Relaxed structures: InSn

In InSn, every In atom was replaced by Al or Ga. Each began in the structure of InSn, and the atoms and the lattice relaxed within its symmetry.

InSn (P-6m2), relaxed in r2SCAN (our DFT code):
{"group": "P-6m2", "cell": {"a": 3.273, "c": 17.445}, "sites": [["In", "1b", 0, 0, 0.5], ["In", "2i", "2/3", "1/3", 0.3309], ["Sn", "1e", "2/3", "1/3", 0], ["Sn", "2g", 0, 0, 0.1658]]}

InSn (P-6m2), relaxed in PBEsol (our DFT code):
{"group": "P-6m2", "cell": {"a": 3.254, "c": 17.098}, "sites": [["In", "1b", 0, 0, 0.5], ["In", "2i", "2/3", "1/3", 0.3319], ["Sn", "1e", "2/3", "1/3", 0], ["Sn", "2g", 0, 0, 0.1659]]}

InSn (P-6m2), relaxed in LDA (VASP):
{"group": "P-6m2", "cell": {"a": 3.225, "c": 16.934}, "sites": [["In", "1b", 0, 0, 0.5], ["In", "2i", "2/3", "1/3", 0.3332], ["Sn", "1e", "2/3", "1/3", 0], ["Sn", "2g", 0, 0, 0.1671]]}

InSn (P-6m2), relaxed in MS-PBEl (VASP):
{"group": "P-6m2", "cell": {"a": 3.27, "c": 17.247}, "sites": [["In", "1b", 0, 0, 0.5], ["In", "2i", "2/3", "1/3", 0.3299], ["Sn", "1e", "2/3", "1/3", 0], ["Sn", "2g", 0, 0, 0.164]]}

AlSn (P-6m2), unstable to distortion according to a learned potential, relaxed in r2SCAN (our DFT code):
{"group": "P-6m2", "cell": {"a": 3.206, "c": 14.928}, "sites": [["Al", "1b", 0, 0, 0.5], ["Al", "2i", "2/3", "1/3", 0.3615], ["Sn", "1e", "2/3", "1/3", 0], ["Sn", "2g", 0, 0, 0.1969]]}

AlSn (P-6m2), unstable to distortion according to a learned potential, relaxed in PBEsol (our DFT code):
{"group": "P-6m2", "cell": {"a": 3.197, "c": 14.833}, "sites": [["Al", "1b", 0, 0, 0.5], ["Al", "2i", "2/3", "1/3", 0.3591], ["Sn", "1e", "2/3", "1/3", 0], ["Sn", "2g", 0, 0, 0.1932]]}

AlSn (P-6m2), unstable to distortion according to a learned potential, relaxed in LDA (VASP):
{"group": "P-6m2", "cell": {"a": 3.184, "c": 14.745}, "sites": [["Al", "1b", 0, 0, 0.5], ["Al", "2i", "2/3", "1/3", 0.3594], ["Sn", "1e", "2/3", "1/3", 0], ["Sn", "2g", 0, 0, 0.193]]}

AlSn (P-6m2), unstable to distortion according to a learned potential, relaxed in MS-PBEl (VASP):
{"group": "P-6m2", "cell": {"a": 3.206, "c": 14.899}, "sites": [["Al", "1b", 0, 0, 0.5], ["Al", "2i", "2/3", "1/3", 0.3582], ["Sn", "1e", "2/3", "1/3", 0], ["Sn", "2g", 0, 0, 0.192]]}

GaSn (P-6m2), unstable to distortion according to a learned potential, relaxed in r2SCAN (our DFT code):
{"group": "P-6m2", "cell": {"a": 3.287, "c": 14.809}, "sites": [["Ga", "1b", 0, 0, 0.5], ["Ga", "2i", "2/3", "1/3", 0.3631], ["Sn", "1e", "2/3", "1/3", 0], ["Sn", "2g", 0, 0, 0.1961]]}

GaSn (P-6m2), unstable to distortion according to a learned potential, relaxed in PBEsol (our DFT code):
{"group": "P-6m2", "cell": {"a": 3.248, "c": 14.78}, "sites": [["Ga", "1b", 0, 0, 0.5], ["Ga", "2i", "2/3", "1/3", 0.3604], ["Sn", "1e", "2/3", "1/3", 0], ["Sn", "2g", 0, 0, 0.1928]]}

GaSn (P-6m2), unstable to distortion according to a learned potential, relaxed in LDA (VASP):
{"group": "P-6m2", "cell": {"a": 3.229, "c": 14.599}, "sites": [["Ga", "1b", 0, 0, 0.5], ["Ga", "2i", "2/3", "1/3", 0.3619], ["Sn", "1e", "2/3", "1/3", 0], ["Sn", "2g", 0, 0, 0.1942]]}

GaSn (P-6m2), unstable to distortion according to a learned potential, relaxed in MS-PBEl (VASP):
{"group": "P-6m2", "cell": {"a": 3.236, "c": 14.91}, "sites": [["Ga", "1b", 0, 0, 0.5], ["Ga", "2i", "2/3", "1/3", 0.3595], ["Sn", "1e", "2/3", "1/3", 0], ["Sn", "2g", 0, 0, 0.1914]]}

AlSn (P-6m2), held on the lattice of InSn, relaxed in r2SCAN (our DFT code):
{"group": "P-6m2", "cell": {"a": 3.272, "c": 17.449}, "sites": [["Al", "1b", 0, 0, 0.5], ["Al", "2i", "2/3", "1/3", 0.3812], ["Sn", "1e", "2/3", "1/3", 0], ["Sn", "2g", 0, 0, 0.2441]]}

AlSn (P-6m2), held on the lattice of InSn, relaxed in PBEsol (our DFT code):
{"group": "P-6m2", "cell": {"a": 3.254, "c": 17.098}, "sites": [["Al", "1b", 0, 0, 0.5], ["Al", "2i", "2/3", "1/3", 0.3738], ["Sn", "1e", "2/3", "1/3", 0], ["Sn", "2g", 0, 0, 0.2284]]}

AlSn (P-6m2), held on the lattice of InSn, relaxed in LDA (VASP):
{"group": "P-6m2", "cell": {"a": 3.225, "c": 16.934}, "sites": [["Al", "1b", 0, 0, 0.5], ["Al", "2i", "2/3", "1/3", 0.3701], ["Sn", "1e", "2/3", "1/3", 0], ["Sn", "2g", 0, 0, 0.2196]]}

AlSn (P-6m2), held on the lattice of InSn, relaxed in MS-PBEl (VASP):
{"group": "P-6m2", "cell": {"a": 3.27, "c": 17.235}, "sites": [["Al", "1b", 0, 0, 0.5], ["Al", "2i", "2/3", "1/3", 0.3773], ["Sn", "1e", "2/3", "1/3", 0], ["Sn", "2g", 0, 0, 0.2362]]}
